Relaxed structures: In3As2Sb

In In3As2Sb, a fraction x of the In atoms was replaced by Al. Every composition used one cell of 12 atoms with 6 of these sites, and the atoms and the lattice relaxed.

In3As2Sb (F222), relaxed in PBEsol (VASP):
{"group": "F222", "cell": {"a": 6.236, "b": 6.239, "c": 18.699}, "sites": [["As", "8h", 0.25, 0.25, 0.0794], ["In", "4a", 0, 0, 0], ["In", "8g", 0, 0, 0.3411], ["Sb", "4d", 0.25, 0.25, 0.75]]}
